Relaxed structures: CuAlI4

Biaxial strain was applied to a sheet of CuAlI4 in its plane. Positive strain is tensile. Only the atoms relaxed in the strained cells.

A sheet of CuAlI4, unstable to distortion according to a learned potential, relaxed in PBE (GPAW):
6
Lattice="4.0541 0 0 0 7.0867 0 0 0 16.2618" pbc="T T F"
I 2.027 5.998 6.466
I 0 2.27 6.621
Al 0 0 8.131
Cu 2.027 3.543 8.131
I 0 4.817 9.641
I 2.027 1.089 9.795

A sheet of CuAlI4, -0.5% biaxial strain in its plane, relaxed in PBE (GPAW):
6
Lattice="4.0336 0 0 0 7.0533 0 0 0 16.2618" pbc="T T F"
I 2.017 5.962 6.464
I 0 2.261 6.611
Al 0 0 8.131
Cu 2.017 3.527 8.131
I 0 4.792 9.651
I 2.017 1.091 9.798

A sheet of CuAlI4, +0.5% biaxial strain in its plane, relaxed in PBE (GPAW):
6
Lattice="4.0741 0 0 0 7.1241 0 0 0 16.2618" pbc="T T F"
I 2.037 6.039 6.468
I 0 2.28 6.633
Al 0 0 8.131
Cu 2.037 3.562 8.131
I 0 4.844 9.629
I 2.037 1.086 9.794

A sheet of CuAlI4, +1% biaxial strain in its plane, relaxed in PBE (GPAW):
6
Lattice="4.0944 0 0 0 7.1596 0 0 0 16.2618" pbc="T T F"
I 2.047 6.078 6.469
I 0 2.29 6.644
Al 0 0 8.131
Cu 2.047 3.58 8.131
I 0 4.87 9.618
I 2.047 1.081 9.793
